Relaxed structures: BaSnS3

In BaSnS3, a fraction x of the Sn atoms was replaced by Ti. Every composition used one cell of 10 atoms with 2 of these sites, and the atoms and the lattice relaxed.

BaSnS3 (R-3c), relaxed in LDA (GPAW):
{"group": "R-3c", "cell": {"a": 7.19, "c": 16.185}, "sites": [["Ba", "6a", 0, 0, 0.25], ["S", "18e", 0, 0.4251, 0.25], ["Sn", "6b", 0, 0, 0]]}

Ba2TiSnS6 (R-3), unstable to distortion according to a learned potential, relaxed in PBEsol (our DFT code):
{"group": "R-3", "cell": {"a": 7.015, "c": 16.307}, "sites": [["Ba", "6c", 0, 0, 0.2495], ["S", "18f", 0.0112, 0.5693, 0.7488], ["Sn", "3b", 0, 0, 0.5], ["Ti", "3a", 0, 0, 0]]}

Ba2TiSnS6 (R-3), unstable to distortion according to a learned potential, relaxed in r2SCAN (our DFT code):
{"group": "R-3", "cell": {"a": 7.058, "c": 16.601}, "sites": [["Ba", "6c", 0, 0, 0.2495], ["S", "18f", 0.009, 0.5642, 0.7487], ["Sn", "3b", 0, 0, 0.5], ["Ti", "3a", 0, 0, 0]]}

Ba2TiSnS6 (R-3), unstable to distortion according to a learned potential, relaxed in LDA (GPAW):
{"group": "R-3", "cell": {"a": 6.964, "c": 16.156}, "sites": [["Ba", "6c", 0, 0, 0.2498], ["S", "18f", 0.011, 0.5678, 0.7489], ["Sn", "3b", 0, 0, 0.5], ["Ti", "3a", 0, 0, 0]]}

BaTiS3 (R-3c), unstable to distortion according to a learned potential, relaxed in LDA (GPAW):
{"group": "R-3c", "cell": {"a": 6.716, "c": 16.175}, "sites": [["Ba", "6a", 0, 0, 0.25], ["S", "18e", 0, 0.466, 0.25], ["Ti", "6b", 0, 0, 0]]}
